Relaxed structures: HfNbCrN3

In HfNbCrN3, one N atom in 12 (next to 3 Hf and 3 Nb) was replaced by C, O or S. All runs used one cell of 24 atoms, in which the atoms and the lattice relaxed.

O substituting for N (next to 3 Hf and 3 Nb) in HfNbCrN3 (P3m1), 1 in 12, spin-polarized, relaxed in PBE (doubtful: the cells may differ in a second way, such as a distortion that only some of them made, so their differences needn't come from the stated change):
24
Lattice="3.1297 -5.4209 0 -6.2594 0 0 0 0 -7.4526" pbc="T T T"
O 3.115 -5.415 -7.421
Nb -1.415 -4.419 -6.106
Nb 1.387 -4.419 -6.106
Nb -0.014 -1.991 -6.105
Nb -3.144 -1.802 -6.099
N -3.144 -3.638 -4.855
N -4.734 -0.884 -4.854
N -1.554 -0.884 -4.854
N -0.014 -3.609 -4.688
Cr 3.115 -5.416 -3.774
Cr -4.678 -2.688 -3.699
Cr -1.61 -2.688 -3.699
Cr -3.144 -0.031 -3.699
N -1.596 -4.523 -2.58
N 1.568 -4.523 -2.58
N -3.144 -1.802 -2.609
N -0.014 -1.782 -2.58
Hf -3.144 -3.57 -1.321
Hf -0.014 -3.609 -1.305
Hf -4.675 -0.918 -1.321
Hf -1.613 -0.918 -1.321
N -4.692 -2.696 -0.015
N -1.596 -2.696 -0.015
N -3.144 -0.014 -0.016

S substituting for N (next to 3 Hf and 3 Nb) in HfNbCrN3 (P3m1), 1 in 12, spin-polarized, relaxed in PBE (doubtful: the cells may differ in a second way, such as a distortion that only some of them made, so their differences needn't come from the stated change):
{"group": "P3m1", "cell": {"a": 6.336, "c": 7.551}, "sites": [["Cr", "1a", 0, 0, 0.5132], ["Cr", "3d", 0.0073, 0.5036, 0.4968], ["Hf", "1c", "2/3", "1/3", 0.1771], ["Hf", "3d", 0.1742, 0.3484, 0.1912], ["N", "1b", "1/3", "2/3", 0.3614], ["N", "1c", "2/3", "1/3", 0.6183], ["N", "3d", 0.0028, 0.5014, 0.006], ["N", "3d", 0.1659, 0.3317, 0.6518], ["N", "3d", 0.3306, 0.1653, 0.3487], ["Nb", "1b", "1/3", "2/3", 0.8187], ["Nb", "3d", 0.3825, 0.1913, 0.8162], ["S", "1a", 0, 0, 0.9791]]}
